Relaxed structures: SnPN3

One point defect at a time was put into SnPN3: P vacancy; Cu interstitial. The perfect cell has 30 atoms. Its lattice was held, and the atoms relaxed.

A neutral P vacancy in SnPN3 (Amm2), 30-atom cell, spin-polarized, relaxed in PBE:
{"group": "C2", "cell": {"a": 13.303, "b": 8.463, "c": 8.184, "beta": 113.28}, "sites": [["N", "4c", 0.0742, 0.9722, 0.1447], ["N", "4c", 0.0803, 0.2379, 0.4152], ["N", "4c", 0.0849, 0.4556, 0.1744], ["N", "4c", 0.0858, 0.439, 0.6672], ["N", "4c", 0.0887, 0.941, 0.6596], ["N", "4c", 0.1025, 0.7245, 0.8916], ["N", "4c", 0.2411, 0.2384, 0.2594], ["N", "4c", 0.2477, 0.4347, 0.0064], ["N", "4c", 0.2485, 0.9416, 0.4909], ["P", "2b", 0, 0.3437, 0.5], ["P", "4c", 0.1634, 0.346, 0.3401], ["P", "4c", 0.1739, 0.8348, 0.8208], ["Sn", "4c", 0.0778, 0.9828, 0.4025], ["Sn", "4c", 0.0823, 0.4875, 0.9156], ["Sn", "4c", 0.2466, 0.986, 0.24]]}

A neutral Cu interstitial in SnPN3 (Amm2), 30-atom cell, relaxed in PBE:
31
Lattice="-6.0553 -2.7527 -4.2313 6.0553 2.7527 -4.2313 6.0553 -5.5053 0" pbc="T T T"
N 3.009 -5.365 -6.944
N 5.978 -5.351 -6.936
N 2.977 0.157 -6.941
Sn 2.971 -5.614 -4.825
Sn -0.031 -5.528 -4.77
Sn -0.031 -0.104 -4.818
Sn 2.978 -0.085 -4.809
Sn 6.013 -0.095 -4.814
N -1.562 -1.554 -4.691
N 4.498 -1.562 -4.696
N 1.477 -1.522 -4.668
N 7.544 -1.504 -4.651
N 1.438 -7.01 -4.649
N 1.502 -4.226 -4.254
N 7.517 -4.231 -4.279
N 4.498 1.232 -4.271
N 7.499 1.281 -4.261
N -1.561 -4.274 -4.183
N 4.497 -4.305 -4.095
P -1.563 -2.756 -3.597
P 7.529 -2.756 -3.622
P 10.552 -2.81 -3.585
P -4.599 -2.749 -3.612
P 1.477 -2.745 -3.606
P 4.501 -2.707 -3.566
N -0.046 -2.598 -2.71
N 2.983 -2.552 -2.684
N 6.027 -2.563 -2.691
Cu 4.499 -4.966 -2.271
N 4.495 -4.341 -0.478
Sn 2.967 -2.783 -0.538
